Relaxed structures: LiZrNiIn

In LiZrNiIn, every Ni atom was replaced by Pd or Pt. Each began in the structure of LiZrNiIn, and the atoms and the lattice relaxed within its symmetry.

LiZrNiIn (P4/nmm), relaxed in vdW-DF (SIESTA):
{"group": "P4/nmm", "origin": 2, "cell": {"a": 4.768, "c": 6.39}, "sites": [["In", "2a", 0.25, 0.75, 0], ["Li", "2c", 0.25, 0.25, 0.2243], ["Ni", "2c", 0.25, 0.25, 0.6997], ["Zr", "2b", 0.25, 0.75, 0.5]]}

LiZrPdIn (P4/nmm), relaxed in PBEsol (our DFT code):
{"group": "P4/nmm", "origin": 2, "cell": {"a": 4.809, "c": 6.235}, "sites": [["In", "2a", 0.25, 0.75, 0], ["Li", "2c", 0.25, 0.25, 0.2125], ["Pd", "2c", 0.25, 0.25, 0.7123], ["Zr", "2b", 0.25, 0.75, 0.5]]}

LiZrPdIn (P4/nmm), relaxed in vdW-DF (SIESTA):
{"group": "P4/nmm", "origin": 2, "cell": {"a": 4.988, "c": 6.395}, "sites": [["In", "2a", 0.25, 0.75, 0], ["Li", "2c", 0.25, 0.25, 0.2176], ["Pd", "2c", 0.25, 0.25, 0.6986], ["Zr", "2b", 0.25, 0.75, 0.5]]}

LiZrPtIn (P4/nmm), relaxed in PBEsol (our DFT code):
{"group": "P4/nmm", "origin": 2, "cell": {"a": 4.799, "c": 6.26}, "sites": [["In", "2a", 0.25, 0.75, 0], ["Li", "2c", 0.25, 0.25, 0.2127], ["Pt", "2c", 0.25, 0.25, 0.7063], ["Zr", "2b", 0.25, 0.75, 0.5]]}

LiZrPtIn (P4/nmm), relaxed in vdW-DF (SIESTA):
{"group": "P4/nmm", "origin": 2, "cell": {"a": 4.946, "c": 6.445}, "sites": [["In", "2a", 0.25, 0.75, 0], ["Li", "2c", 0.25, 0.25, 0.2194], ["Pt", "2c", 0.25, 0.25, 0.6937], ["Zr", "2b", 0.25, 0.75, 0.5]]}

LiZrPdIn (P4/nmm), held on the lattice of LiZrNiIn, relaxed in r2SCAN (our DFT code):
{"group": "P4/nmm", "origin": 2, "cell": {"a": 4.652, "c": 6.267}, "sites": [["In", "2a", 0.25, 0.75, 0], ["Li", "2c", 0.25, 0.25, 0.2117], ["Pd", "2c", 0.25, 0.25, 0.7251], ["Zr", "2b", 0.25, 0.75, 0.5]]}

LiZrPdIn (P4/nmm), held on the lattice of LiZrNiIn, relaxed in PBEsol (our DFT code):
{"group": "P4/nmm", "origin": 2, "cell": {"a": 4.6, "c": 6.237}, "sites": [["In", "2a", 0.25, 0.75, 0], ["Li", "2c", 0.25, 0.25, 0.2144], ["Pd", "2c", 0.25, 0.25, 0.7305], ["Zr", "2b", 0.25, 0.75, 0.5]]}

LiZrPdIn (P4/nmm), held on the lattice of LiZrNiIn, relaxed in vdW-DF (SIESTA):
{"group": "P4/nmm", "origin": 2, "cell": {"a": 4.769, "c": 6.391}, "sites": [["In", "2a", 0.25, 0.75, 0], ["Li", "2c", 0.25, 0.25, 0.2183], ["Pd", "2c", 0.25, 0.25, 0.7148], ["Zr", "2b", 0.25, 0.75, 0.5]]}
